Relaxed structures: MgCu2O3

The amount of Fe in MgCu2O3 was varied, by putting it in place of one Cu atom in cells of 24 and 12 atoms. In each cell the atoms and the lattice relaxed.

Fe substituting for Cu in MgCu2O3 (Pmmn), 12.5% Fe, spin-polarized, relaxed in PBEsol (Quantum ESPRESSO):
24
Lattice="4.0823 -0.0064 -3.1512 -4.0823 -0.0064 -3.1512 0 9.3534 0.0172" pbc="T T T"
Cu -0.017 3.138 -5.82
Cu -0.001 6.188 -5.819
Mg -0.012 9.29 -5.038
O -2.041 0.024 -4.694
O -0.001 4.663 -4.694
Mg -2.041 4.684 -4.388
Mg 2.041 4.698 -4.371
Cu 2.041 1.645 -3.75
Cu -2.041 7.755 -3.68
Cu 2.041 7.869 -3.663
Fe -2.041 1.426 -3.487
O 0.076 7.93 -3.478
O -0.196 1.375 -3.417
O -2.041 3.219 -2.836
O 2.041 3.259 -2.798
O -2.041 6.066 -2.808
O 2.041 6.118 -2.798
Cu 0.017 3.144 -2.668
Cu 0.001 6.195 -2.668
Mg 0.012 9.296 -1.887
O -2.041 0.111 -1.679
O 0.001 4.67 -1.543
O 0.196 1.381 -0.266
O -0.076 7.937 -0.326
